Relaxed structures: C22H17N

Hydrostatic pressure was applied to C22H17N. The atoms and the lattice relaxed at each pressure.

C22H17N (C2), relaxed in HSE06+D3 (VASP):
{"group": "C2", "cell": {"a": 11.13, "b": 11.656, "c": 5.903, "beta": 92.82}, "sites": [["C", "2b", 0, 0.4397, 0.5], ["C", "2b", 0, 0.6767, 0.5], ["C", "4c", 0.0429, 0.499, 0.6911], ["C", "4c", 0.043, 0.6179, 0.6918], ["C", "4c", 0.0448, 0.9799, 0.4199], ["C", "4c", 0.0718, 0.867, 0.372], ["C", "4c", 0.1614, 0.8251, 0.2192], ["C", "4c", 0.1624, 0.2604, 0.0788], ["C", "4c", 0.175, 0.8838, 0.0156], ["C", "4c", 0.1754, 0.2006, 0.878], ["C", "4c", 0.2377, 0.7323, 0.2701], ["C", "4c", 0.2377, 0.3524, 0.1317], ["H", "2b", 0, 0.3468, 0.5], ["H", "4c", 0.077, 0.4527, 0.8395], ["H", "4c", 0.077, 0.6655, 0.8389], ["H", "4c", 0.089, 0.0532, 0.3497], ["H", "4c", 0.0931, 0.2366, 0.1923], ["H", "4c", 0.1148, 0.9538, 0.971], ["H", "4c", 0.1169, 0.1289, 0.8338], ["H", "4c", 0.2289, 0.3997, 0.2878], ["H", "4c", 0.2302, 0.6856, 0.4271], ["N", "2b", 0, 0.7989, 0.5]]}

C22H17N (C2), relaxed in rVV10 (our DFT code):
{"group": "C2", "cell": {"a": 11.037, "b": 11.635, "c": 5.829, "beta": 93.48}, "sites": [["C", "2b", 0, 0.4368, 0.5], ["C", "2b", 0, 0.6761, 0.5], ["C", "4c", 0.0436, 0.4967, 0.696], ["C", "4c", 0.044, 0.6168, 0.6966], ["C", "4c", 0.0452, 0.9827, 0.419], ["C", "4c", 0.0729, 0.8686, 0.3699], ["C", "4c", 0.1595, 0.2596, 0.0875], ["C", "4c", 0.1629, 0.8262, 0.2156], ["C", "4c", 0.1721, 0.1995, 0.8823], ["C", "4c", 0.1767, 0.8855, 0.0079], ["C", "4c", 0.2356, 0.3531, 0.1419], ["C", "4c", 0.2402, 0.732, 0.2682], ["H", "2b", 0, 0.3431, 0.5], ["H", "4c", 0.078, 0.4501, 0.8482], ["H", "4c", 0.079, 0.6647, 0.8472], ["H", "4c", 0.0897, 0.2352, 0.2025], ["H", "4c", 0.09, 0.0565, 0.3481], ["H", "4c", 0.1124, 0.1274, 0.8362], ["H", "4c", 0.1162, 0.9568, 0.9628], ["H", "4c", 0.2267, 0.4009, 0.3007], ["H", "4c", 0.2333, 0.6853, 0.4288], ["N", "2b", 0, 0.7996, 0.5]]}

C22H17N (C2), relaxed in r2SCAN+D3(BJ) (our DFT code):
{"group": "C2", "cell": {"a": 10.99, "b": 11.657, "c": 5.834, "beta": 93.49}, "sites": [["C", "2b", 0, 0.4392, 0.5], ["C", "2b", 0, 0.6764, 0.5], ["C", "4c", 0.0432, 0.4985, 0.695], ["C", "4c", 0.0434, 0.6177, 0.6958], ["C", "4c", 0.0448, 0.9804, 0.4189], ["C", "4c", 0.0721, 0.8672, 0.37], ["C", "4c", 0.1605, 0.2603, 0.0843], ["C", "4c", 0.162, 0.8251, 0.2165], ["C", "4c", 0.1728, 0.2004, 0.8809], ["C", "4c", 0.1753, 0.8842, 0.0104], ["C", "4c", 0.2367, 0.3528, 0.1381], ["C", "4c", 0.2393, 0.7317, 0.2684], ["H", "2b", 0, 0.3463, 0.5], ["H", "4c", 0.0774, 0.4522, 0.846], ["H", "4c", 0.0779, 0.6653, 0.8453], ["H", "4c", 0.0894, 0.0535, 0.3476], ["H", "4c", 0.0906, 0.2366, 0.1982], ["H", "4c", 0.1131, 0.129, 0.8352], ["H", "4c", 0.1146, 0.9548, 0.966], ["H", "4c", 0.2281, 0.4003, 0.2957], ["H", "4c", 0.2321, 0.6852, 0.4275], ["N", "2b", 0, 0.7988, 0.5]]}

C22H17N (C2), relaxed in r2SCAN+D3(BJ)-ATM (our DFT code):
{"group": "C2", "cell": {"a": 11.043, "b": 11.691, "c": 5.857, "beta": 93.47}, "sites": [["C", "2b", 0, 0.44, 0.5], ["C", "2b", 0, 0.6765, 0.5], ["C", "4c", 0.0433, 0.4992, 0.6941], ["C", "4c", 0.0435, 0.618, 0.6948], ["C", "4c", 0.0446, 0.9796, 0.4191], ["C", "4c", 0.0718, 0.8667, 0.3704], ["C", "4c", 0.1613, 0.8249, 0.2175], ["C", "4c", 0.1613, 0.2604, 0.0809], ["C", "4c", 0.1739, 0.2006, 0.8783], ["C", "4c", 0.1748, 0.8838, 0.0123], ["C", "4c", 0.2376, 0.3523, 0.1354], ["C", "4c", 0.2385, 0.7321, 0.27], ["H", "2b", 0, 0.3473, 0.5], ["H", "4c", 0.0777, 0.453, 0.8443], ["H", "4c", 0.0781, 0.6655, 0.8435], ["H", "4c", 0.0889, 0.0525, 0.3481], ["H", "4c", 0.0917, 0.2367, 0.1944], ["H", "4c", 0.1143, 0.954, 0.9676], ["H", "4c", 0.1144, 0.1295, 0.8327], ["H", "4c", 0.229, 0.3996, 0.2925], ["H", "4c", 0.2313, 0.6858, 0.4286], ["N", "2b", 0, 0.7986, 0.5]]}

C22H17N (C2), at 1 GPa, relaxed in HSE06+D3 (VASP):
{"group": "C2", "cell": {"a": 10.824, "b": 11.433, "c": 5.785, "beta": 93.53}, "sites": [["C", "2b", 0, 0.4348, 0.5], ["C", "2b", 0, 0.6758, 0.5], ["C", "4c", 0.0441, 0.495, 0.6959], ["C", "4c", 0.0444, 0.6161, 0.6967], ["C", "4c", 0.0459, 0.9845, 0.419], ["C", "4c", 0.0735, 0.8694, 0.3707], ["C", "4c", 0.1583, 0.2601, 0.0906], ["C", "4c", 0.1639, 0.8262, 0.215], ["C", "4c", 0.17, 0.199, 0.8859], ["C", "4c", 0.1763, 0.8862, 0.0076], ["C", "4c", 0.2357, 0.3541, 0.1438], ["C", "4c", 0.2422, 0.7312, 0.2662], ["H", "2b", 0, 0.3401, 0.5], ["H", "4c", 0.0787, 0.4478, 0.8484], ["H", "4c", 0.0795, 0.6646, 0.8474], ["H", "4c", 0.0877, 0.2362, 0.2062], ["H", "4c", 0.0916, 0.059, 0.3483], ["H", "4c", 0.1093, 0.1263, 0.8407], ["H", "4c", 0.1145, 0.9579, 0.9635], ["H", "4c", 0.2273, 0.4029, 0.3023], ["H", "4c", 0.2357, 0.6834, 0.4264], ["N", "2b", 0, 0.8002, 0.5]]}

C22H17N (C2), at 1 GPa, relaxed in rVV10 (our DFT code):
{"group": "C2", "cell": {"a": 10.74, "b": 11.428, "c": 5.76, "beta": 94.11}, "sites": [["C", "2b", 0, 0.4319, 0.5], ["C", "2b", 0, 0.675, 0.5], ["C", "4c", 0.0435, 0.4927, 0.7002], ["C", "4c", 0.0442, 0.6149, 0.7007], ["C", "4c", 0.0463, 0.9868, 0.4187], ["C", "4c", 0.0742, 0.8707, 0.369], ["C", "4c", 0.1573, 0.2597, 0.0989], ["C", "4c", 0.1648, 0.8272, 0.2122], ["C", "4c", 0.1678, 0.1982, 0.8912], ["C", "4c", 0.1767, 0.888, 0.0024], ["C", "4c", 0.2355, 0.3552, 0.1519], ["C", "4c", 0.2442, 0.7309, 0.2635], ["H", "2b", 0, 0.3366, 0.5], ["H", "4c", 0.0775, 0.4453, 0.8556], ["H", "4c", 0.0792, 0.6636, 0.8544], ["H", "4c", 0.0867, 0.2353, 0.2165], ["H", "4c", 0.0926, 0.0618, 0.3477], ["H", "4c", 0.1058, 0.1251, 0.8457], ["H", "4c", 0.1143, 0.9607, 0.9591], ["H", "4c", 0.2278, 0.4044, 0.312], ["H", "4c", 0.2388, 0.683, 0.426], ["N", "2b", 0, 0.8006, 0.5]]}

C22H17N (C2), at 1 GPa, relaxed in r2SCAN+D3(BJ) (our DFT code):
{"group": "C2", "cell": {"a": 10.688, "b": 11.417, "c": 5.745, "beta": 94.17}, "sites": [["C", "2b", 0, 0.4337, 0.5], ["C", "2b", 0, 0.6753, 0.5], ["C", "4c", 0.0435, 0.4941, 0.6996], ["C", "4c", 0.044, 0.6156, 0.7003], ["C", "4c", 0.0459, 0.9852, 0.4182], ["C", "4c", 0.0735, 0.8696, 0.3688], ["C", "4c", 0.1577, 0.2602, 0.0963], ["C", "4c", 0.164, 0.8263, 0.2123], ["C", "4c", 0.1684, 0.1986, 0.8899], ["C", "4c", 0.1759, 0.8872, 0.0037], ["C", "4c", 0.2361, 0.3549, 0.1494], ["C", "4c", 0.2432, 0.7306, 0.2636], ["H", "2b", 0, 0.3389, 0.5], ["H", "4c", 0.0775, 0.4468, 0.8542], ["H", "4c", 0.0788, 0.6642, 0.8532], ["H", "4c", 0.087, 0.2363, 0.2129], ["H", "4c", 0.0919, 0.0595, 0.3464], ["H", "4c", 0.1064, 0.126, 0.8446], ["H", "4c", 0.1135, 0.9595, 0.9612], ["H", "4c", 0.2282, 0.4041, 0.3086], ["H", "4c", 0.2374, 0.6828, 0.425], ["N", "2b", 0, 0.8, 0.5]]}

C22H17N (C2), at 1 GPa, relaxed in r2SCAN+D3(BJ)-ATM (our DFT code):
{"group": "C2", "cell": {"a": 10.75, "b": 11.448, "c": 5.748, "beta": 93.99}, "sites": [["C", "2b", 0, 0.4343, 0.5], ["C", "2b", 0, 0.6754, 0.5], ["C", "4c", 0.0438, 0.4946, 0.6988], ["C", "4c", 0.0443, 0.6159, 0.6994], ["C", "4c", 0.0458, 0.9844, 0.4183], ["C", "4c", 0.0733, 0.8692, 0.3688], ["C", "4c", 0.1578, 0.2604, 0.0947], ["C", "4c", 0.1637, 0.8262, 0.2127], ["C", "4c", 0.169, 0.199, 0.8884], ["C", "4c", 0.1761, 0.8867, 0.0042], ["C", "4c", 0.2359, 0.3546, 0.1484], ["C", "4c", 0.2426, 0.7308, 0.2645], ["H", "2b", 0, 0.3398, 0.5], ["H", "4c", 0.0783, 0.4474, 0.8528], ["H", "4c", 0.0796, 0.6643, 0.8518], ["H", "4c", 0.0871, 0.2366, 0.2108], ["H", "4c", 0.0917, 0.0586, 0.3466], ["H", "4c", 0.1075, 0.1265, 0.8428], ["H", "4c", 0.1141, 0.9588, 0.9611], ["H", "4c", 0.2277, 0.4036, 0.3075], ["H", "4c", 0.2364, 0.6832, 0.4258], ["N", "2b", 0, 0.7998, 0.5]]}

C22H17N (C2), at 2 GPa, relaxed in HSE06+D3 (VASP):
{"group": "C2", "cell": {"a": 10.627, "b": 11.29, "c": 5.708, "beta": 94.12}, "sites": [["C", "2b", 0, 0.4312, 0.5], ["C", "2b", 0, 0.6751, 0.5], ["C", "4c", 0.0449, 0.4922, 0.6993], ["C", "4c", 0.0454, 0.6148, 0.7], ["C", "4c", 0.0467, 0.9873, 0.4188], ["C", "4c", 0.0744, 0.8708, 0.37], ["C", "4c", 0.157, 0.2603, 0.0998], ["C", "4c", 0.1649, 0.8267, 0.2117], ["C", "4c", 0.1675, 0.1979, 0.8928], ["C", "4c", 0.1764, 0.8881, 0.0026], ["C", "4c", 0.2355, 0.3561, 0.1519], ["C", "4c", 0.2443, 0.73, 0.2624], ["H", "2b", 0, 0.3354, 0.5], ["H", "4c", 0.0802, 0.4446, 0.8542], ["H", "4c", 0.0813, 0.6638, 0.8533], ["H", "4c", 0.0862, 0.2364, 0.2177], ["H", "4c", 0.0935, 0.0625, 0.3477], ["H", "4c", 0.1052, 0.1244, 0.848], ["H", "4c", 0.1136, 0.9611, 0.9602], ["H", "4c", 0.2279, 0.4061, 0.3116], ["H", "4c", 0.2389, 0.6812, 0.4243], ["N", "2b", 0, 0.8008, 0.5]]}

C22H17N (C2), at 2 GPa, relaxed in rVV10 (our DFT code):
{"group": "C2", "cell": {"a": 10.542, "b": 11.32, "c": 5.694, "beta": 94.59}, "sites": [["C", "2b", 0, 0.4297, 0.5], ["C", "2b", 0, 0.6746, 0.5], ["C", "4c", 0.0441, 0.4909, 0.7031], ["C", "4c", 0.0451, 0.6142, 0.7037], ["C", "4c", 0.0469, 0.989, 0.418], ["C", "4c", 0.0751, 0.8718, 0.3682], ["C", "4c", 0.1557, 0.2595, 0.1074], ["C", "4c", 0.1654, 0.1968, 0.898], ["C", "4c", 0.1661, 0.8275, 0.2093], ["C", "4c", 0.1774, 0.8896, 0.9982], ["C", "4c", 0.2345, 0.3567, 0.159], ["C", "4c", 0.2462, 0.7295, 0.2597], ["H", "2b", 0, 0.3336, 0.5], ["H", "4c", 0.0782, 0.4431, 0.861], ["H", "4c", 0.0808, 0.6633, 0.8596], ["H", "4c", 0.0845, 0.2352, 0.2268], ["H", "4c", 0.0942, 0.0644, 0.3467], ["H", "4c", 0.1021, 0.123, 0.8531], ["H", "4c", 0.1143, 0.9636, 0.9569], ["H", "4c", 0.2268, 0.4072, 0.3197], ["H", "4c", 0.2413, 0.6807, 0.4234], ["N", "2b", 0, 0.8011, 0.5]]}

C22H17N (C2), at 2 GPa, relaxed in r2SCAN+D3(BJ) (our DFT code):
{"group": "C2", "cell": {"a": 10.487, "b": 11.288, "c": 5.676, "beta": 94.58}, "sites": [["C", "2b", 0, 0.4308, 0.5], ["C", "2b", 0, 0.6747, 0.5], ["C", "4c", 0.0442, 0.4917, 0.7025], ["C", "4c", 0.0449, 0.6145, 0.7032], ["C", "4c", 0.0467, 0.9877, 0.4176], ["C", "4c", 0.0744, 0.8708, 0.3677], ["C", "4c", 0.1557, 0.2603, 0.1058], ["C", "4c", 0.1654, 0.8267, 0.209], ["C", "4c", 0.1655, 0.1975, 0.8974], ["C", "4c", 0.1765, 0.8889, 0.9989], ["C", "4c", 0.2353, 0.3565, 0.1578], ["C", "4c", 0.2458, 0.7295, 0.2594], ["H", "2b", 0, 0.335, 0.5], ["H", "4c", 0.0784, 0.4439, 0.8595], ["H", "4c", 0.0805, 0.6637, 0.8583], ["H", "4c", 0.0843, 0.2365, 0.2243], ["H", "4c", 0.0937, 0.0626, 0.3453], ["H", "4c", 0.102, 0.1241, 0.8526], ["H", "4c", 0.1132, 0.9624, 0.9579], ["H", "4c", 0.2276, 0.4069, 0.3178], ["H", "4c", 0.2406, 0.6807, 0.4222], ["N", "2b", 0, 0.8005, 0.5]]}

C22H17N (C2), at 2 GPa, relaxed in r2SCAN+D3(BJ)-ATM (our DFT code):
{"group": "C2", "cell": {"a": 10.545, "b": 11.303, "c": 5.677, "beta": 94.43}, "sites": [["C", "2b", 0, 0.431, 0.5], ["C", "2b", 0, 0.6747, 0.5], ["C", "4c", 0.0443, 0.4919, 0.702], ["C", "4c", 0.045, 0.6146, 0.7027], ["C", "4c", 0.0466, 0.9873, 0.4177], ["C", "4c", 0.0742, 0.8706, 0.3678], ["C", "4c", 0.1559, 0.2604, 0.1042], ["C", "4c", 0.1652, 0.8267, 0.2094], ["C", "4c", 0.166, 0.1978, 0.8958], ["C", "4c", 0.1765, 0.8886, 0.999], ["C", "4c", 0.2352, 0.3563, 0.1569], ["C", "4c", 0.2452, 0.7297, 0.2603], ["H", "2b", 0, 0.3353, 0.5], ["H", "4c", 0.0788, 0.4441, 0.8586], ["H", "4c", 0.0808, 0.6637, 0.8574], ["H", "4c", 0.0844, 0.2368, 0.2223], ["H", "4c", 0.0935, 0.0622, 0.3456], ["H", "4c", 0.1028, 0.1247, 0.8506], ["H", "4c", 0.1134, 0.9618, 0.9575], ["H", "4c", 0.2273, 0.4065, 0.3171], ["H", "4c", 0.2397, 0.6811, 0.4232], ["N", "2b", 0, 0.8005, 0.5]]}

C22H17N (C2), at 3 GPa, relaxed in HSE06+D3 (VASP):
{"group": "C2", "cell": {"a": 10.466, "b": 11.194, "c": 5.64, "beta": 94.6}, "sites": [["C", "2b", 0, 0.4293, 0.5], ["C", "2b", 0, 0.6747, 0.5], ["C", "4c", 0.0451, 0.4906, 0.7026], ["C", "4c", 0.0459, 0.6141, 0.7033], ["C", "4c", 0.0473, 0.9893, 0.4183], ["C", "4c", 0.075, 0.8717, 0.3688], ["C", "4c", 0.1553, 0.2601, 0.1065], ["C", "4c", 0.1652, 0.1968, 0.8975], ["C", "4c", 0.1662, 0.8271, 0.2096], ["C", "4c", 0.1773, 0.8895, 0.9987], ["C", "4c", 0.2343, 0.3573, 0.1582], ["C", "4c", 0.2461, 0.7288, 0.2597], ["H", "2b", 0, 0.3328, 0.5], ["H", "4c", 0.0801, 0.4426, 0.8603], ["H", "4c", 0.0821, 0.6634, 0.8592], ["H", "4c", 0.0837, 0.2362, 0.2254], ["H", "4c", 0.095, 0.0648, 0.347], ["H", "4c", 0.1019, 0.1228, 0.8524], ["H", "4c", 0.114, 0.9637, 0.9577], ["H", "4c", 0.2264, 0.4085, 0.3185], ["H", "4c", 0.2407, 0.6792, 0.423], ["N", "2b", 0, 0.8013, 0.5]]}

C22H17N (C2), at 3 GPa, relaxed in r2SCAN+D3(BJ) (our DFT code):
{"group": "C2", "cell": {"a": 10.388, "b": 11.188, "c": 5.601, "beta": 94.82}, "sites": [["C", "2b", 0, 0.4286, 0.5], ["C", "2b", 0, 0.6743, 0.5], ["C", "4c", 0.045, 0.49, 0.7051], ["C", "4c", 0.046, 0.6138, 0.7057], ["C", "4c", 0.0473, 0.9898, 0.4173], ["C", "4c", 0.0751, 0.8719, 0.3667], ["C", "4c", 0.1538, 0.2602, 0.1115], ["C", "4c", 0.1635, 0.1966, 0.9008], ["C", "4c", 0.1665, 0.8271, 0.2067], ["C", "4c", 0.1775, 0.8899, 0.9942], ["C", "4c", 0.2338, 0.3574, 0.1643], ["C", "4c", 0.2472, 0.7287, 0.258], ["H", "2b", 0, 0.332, 0.5], ["H", "4c", 0.0797, 0.4416, 0.8641], ["H", "4c", 0.0815, 0.2366, 0.2307], ["H", "4c", 0.0825, 0.6634, 0.8627], ["H", "4c", 0.0953, 0.0652, 0.3448], ["H", "4c", 0.099, 0.123, 0.855], ["H", "4c", 0.1137, 0.9642, 0.9535], ["H", "4c", 0.2258, 0.4086, 0.3257], ["H", "4c", 0.2419, 0.6793, 0.4227], ["N", "2b", 0, 0.8012, 0.5]]}

C22H17N (C2), at 3 GPa, relaxed in r2SCAN+D3(BJ)-ATM (our DFT code):
{"group": "C2", "cell": {"a": 10.409, "b": 11.21, "c": 5.615, "beta": 94.78}, "sites": [["C", "2b", 0, 0.4291, 0.5], ["C", "2b", 0, 0.6744, 0.5], ["C", "4c", 0.0449, 0.4903, 0.7046], ["C", "4c", 0.0459, 0.6139, 0.7053], ["C", "4c", 0.0472, 0.9892, 0.4173], ["C", "4c", 0.0749, 0.8716, 0.3671], ["C", "4c", 0.1544, 0.2603, 0.1106], ["C", "4c", 0.1641, 0.1969, 0.9004], ["C", "4c", 0.1662, 0.827, 0.2071], ["C", "4c", 0.1771, 0.8897, 0.9951], ["C", "4c", 0.2343, 0.3573, 0.1631], ["C", "4c", 0.2468, 0.7288, 0.2579], ["H", "2b", 0, 0.3327, 0.5], ["H", "4c", 0.0795, 0.4421, 0.8633], ["H", "4c", 0.0822, 0.6635, 0.8619], ["H", "4c", 0.0823, 0.2368, 0.2296], ["H", "4c", 0.095, 0.0645, 0.345], ["H", "4c", 0.0997, 0.1233, 0.8549], ["H", "4c", 0.1134, 0.9637, 0.9544], ["H", "4c", 0.2264, 0.4084, 0.3241], ["H", "4c", 0.2416, 0.6795, 0.4223], ["N", "2b", 0, 0.801, 0.5]]}

C22H17N (C2), at 4 GPa, relaxed in HSE06+D3 (VASP):
{"group": "C2", "cell": {"a": 10.328, "b": 11.116, "c": 5.592, "beta": 94.98}, "sites": [["C", "2b", 0, 0.4277, 0.5], ["C", "2b", 0, 0.6745, 0.5], ["C", "4c", 0.0454, 0.4894, 0.705], ["C", "4c", 0.0464, 0.6136, 0.7057], ["C", "4c", 0.0478, 0.9909, 0.4179], ["C", "4c", 0.0755, 0.8726, 0.3681], ["C", "4c", 0.1541, 0.2599, 0.112], ["C", "4c", 0.1637, 0.1958, 0.902], ["C", "4c", 0.167, 0.8272, 0.2072], ["C", "4c", 0.1778, 0.8906, 0.9957], ["C", "4c", 0.2336, 0.3582, 0.1633], ["C", "4c", 0.2474, 0.7279, 0.2572], ["H", "2b", 0, 0.3306, 0.5], ["H", "4c", 0.0802, 0.4409, 0.8646], ["H", "4c", 0.082, 0.2361, 0.232], ["H", "4c", 0.0829, 0.6633, 0.8634], ["H", "4c", 0.0964, 0.0668, 0.3466], ["H", "4c", 0.0991, 0.1214, 0.8569], ["H", "4c", 0.114, 0.9656, 0.9559], ["H", "4c", 0.2256, 0.4103, 0.324], ["H", "4c", 0.2423, 0.6776, 0.4214], ["N", "2b", 0, 0.8018, 0.5]]}

C22H17N (C2), at 4 GPa, relaxed in r2SCAN+D3(BJ) (our DFT code):
{"group": "C2", "cell": {"a": 10.262, "b": 11.112, "c": 5.559, "beta": 95.16}, "sites": [["C", "2b", 0, 0.427, 0.5], ["C", "2b", 0, 0.6741, 0.5], ["C", "4c", 0.0453, 0.4886, 0.7074], ["C", "4c", 0.0464, 0.6133, 0.7081], ["C", "4c", 0.0478, 0.9914, 0.4169], ["C", "4c", 0.0756, 0.8727, 0.3661], ["C", "4c", 0.1533, 0.26, 0.1173], ["C", "4c", 0.1622, 0.1958, 0.9053], ["C", "4c", 0.1672, 0.8274, 0.2049], ["C", "4c", 0.1775, 0.8909, 0.9912], ["C", "4c", 0.2338, 0.3583, 0.1692], ["C", "4c", 0.2483, 0.7278, 0.2553], ["H", "2b", 0, 0.3299, 0.5], ["H", "4c", 0.0798, 0.44, 0.8681], ["H", "4c", 0.0806, 0.2365, 0.2374], ["H", "4c", 0.0831, 0.6633, 0.8666], ["H", "4c", 0.0965, 0.0671, 0.3443], ["H", "4c", 0.0967, 0.1218, 0.8597], ["H", "4c", 0.1133, 0.966, 0.9519], ["H", "4c", 0.2256, 0.4105, 0.3308], ["H", "4c", 0.2434, 0.6777, 0.4209], ["N", "2b", 0, 0.8016, 0.5]]}
